Relaxed structures: Be4NiSi

In Be4NiSi, one Si atom in 8 was replaced by Ge or As. All runs used one cell of 48 atoms, in which the atoms and the lattice relaxed.

Ge substituting for Si in Be4NiSi (F-43m), 1 in 8, relaxed in PBEsol (VASP):
{"group": "F-43m", "cell": {"a": 11.906}, "sites": [["Be", "16e", 0.1877, 0.1877, 0.3123], ["Be", "16e", 0.188, 0.188, 0.812], ["Be", "48h", 0.0622, 0.0622, 0.3124], ["Be", "48h", 0.0632, 0.0632, 0.81], ["Ge", "4a", 0, 0, 0], ["Ni", "16e", 0.1251, 0.1251, 0.6251], ["Ni", "16e", 0.1283, 0.1283, 0.1283], ["Si", "4b", 0, 0, 0.5], ["Si", "24g", 0.0005, 0.25, 0.25]]}

As substituting for Si in Be4NiSi (F-43m), 1 in 8, relaxed in PBEsol (VASP):
{"group": "F-43m", "cell": {"a": 11.921}, "sites": [["As", "4a", 0, 0, 0], ["Be", "16e", 0.1877, 0.1877, 0.3123], ["Be", "16e", 0.1883, 0.1883, 0.8117], ["Be", "48h", 0.0621, 0.0621, 0.3126], ["Be", "48h", 0.0639, 0.0639, 0.8088], ["Ni", "16e", 0.1252, 0.1252, 0.6252], ["Ni", "16e", 0.1303, 0.1303, 0.1303], ["Si", "4b", 0, 0, 0.5], ["Si", "24g", 0.0008, 0.25, 0.25]]}
